Relaxed structures: WMo3S7Se

In WMo3S7Se, one S atom in 28 (site 2 of 7) was replaced by P, Cl or I. All runs used one cell of 48 atoms, in which the atoms and the lattice relaxed.

P substituting for S (site 2 of 7) in WMo3S7Se (P3m1), 1 in 28, relaxed in PBE+D3(BJ):
{"group": "P3m1", "cell": {"a": 6.343, "c": 24.128}, "sites": [["Mo", "1a", 0, 0, 0.1231], ["Mo", "1a", 0, 0, 0.6314], ["Mo", "1c", "2/3", "1/3", 0.3726], ["Mo", "3d", 0.0004, 0.5002, 0.6319], ["Mo", "3d", 0.1667, 0.3333, 0.3726], ["Mo", "3d", 0.5, 0, 0.1232], ["P", "1a", 0, 0, 0.8093], ["S", "1a", 0, 0, 0.308], ["S", "1a", 0, 0, 0.4372], ["S", "1a", 0, 0, 0.9399], ["S", "1c", "2/3", "1/3", 0.0586], ["S", "1c", "2/3", "1/3", 0.1877], ["S", "1c", "2/3", "1/3", 0.6955], ["S", "3d", 0, 0.5, 0.308], ["S", "3d", 0.0008, 0.5004, 0.8106], ["S", "3d", 0.1655, 0.3309, 0.6957], ["S", "3d", 0.1666, 0.3333, 0.1877], ["S", "3d", 0.1667, 0.3334, 0.0586], ["S", "3d", 0.5, 0, 0.4372], ["S", "3d", 0.5012, 0.0025, 0.9398], ["Se", "1c", "2/3", "1/3", 0.5605], ["Se", "3d", 0.167, 0.3339, 0.5602], ["W", "1c", "2/3", "1/3", 0.8749], ["W", "3d", 0.1663, 0.3326, 0.875]]}

Cl substituting for S (site 2 of 7) in WMo3S7Se (P3m1), 1 in 28, relaxed in PBE+D3(BJ):
{"group": "P3m1", "cell": {"a": 6.326, "c": 24.34}, "sites": [["Cl", "1a", 0, 0, 0.8073], ["Mo", "1a", 0, 0, 0.1247], ["Mo", "1a", 0, 0, 0.6291], ["Mo", "1c", "2/3", "1/3", 0.3724], ["Mo", "3d", 0.1666, 0.3333, 0.3724], ["Mo", "3d", 0.5, 0.0001, 0.1247], ["Mo", "3d", 0.5002, 0.0004, 0.6291], ["S", "1a", 0, 0, 0.3081], ["S", "1a", 0, 0, 0.4366], ["S", "1a", 0, 0, 0.9403], ["S", "1c", "2/3", "1/3", 0.0605], ["S", "1c", "2/3", "1/3", 0.1889], ["S", "1c", "2/3", "1/3", 0.6928], ["S", "3d", 0.0028, 0.5014, 0.9417], ["S", "3d", 0.1666, 0.3332, 0.0605], ["S", "3d", 0.1667, 0.3333, 0.1889], ["S", "3d", 0.1668, 0.3335, 0.6927], ["S", "3d", 0.5, 0, 0.4365], ["S", "3d", 0.5, 0, 0.3082], ["S", "3d", 0.5005, 0.0011, 0.8119], ["Se", "1c", "2/3", "1/3", 0.5579], ["Se", "3d", 0.1666, 0.3332, 0.558], ["W", "1c", "2/3", "1/3", 0.8769], ["W", "3d", 0.1689, 0.3377, 0.8769]]}

I substituting for S (site 2 of 7) in WMo3S7Se (P3m1), 1 in 28, relaxed in PBE+D3(BJ):
{"group": "P3m1", "cell": {"a": 6.342, "c": 24.564}, "sites": [["I", "1a", 0, 0, 0.7974], ["Mo", "1a", 0, 0, 0.1263], ["Mo", "1a", 0, 0, 0.6258], ["Mo", "1c", "2/3", "1/3", 0.3715], ["Mo", "3d", 0, 0.5, 0.1263], ["Mo", "3d", 0.1667, 0.3334, 0.3715], ["Mo", "3d", 0.5005, 0.001, 0.6255], ["S", "1a", 0, 0, 0.308], ["S", "1a", 0, 0, 0.435], ["S", "1a", 0, 0, 0.9428], ["S", "1c", "2/3", "1/3", 0.0629], ["S", "1c", "2/3", "1/3", 0.1898], ["S", "1c", "2/3", "1/3", 0.6889], ["S", "3d", 0.0001, 0.5001, 0.435], ["S", "3d", 0.0007, 0.5004, 0.9452], ["S", "3d", 0.1666, 0.3332, 0.0628], ["S", "3d", 0.1667, 0.3334, 0.1898], ["S", "3d", 0.1678, 0.3356, 0.6884], ["S", "3d", 0.5, 0, 0.308], ["S", "3d", 0.5001, 0.0003, 0.8166], ["Se", "1c", "2/3", "1/3", 0.555], ["Se", "3d", 0.1665, 0.3329, 0.5552], ["W", "1c", "2/3", "1/3", 0.8806], ["W", "3d", 0.1698, 0.3395, 0.881]]}
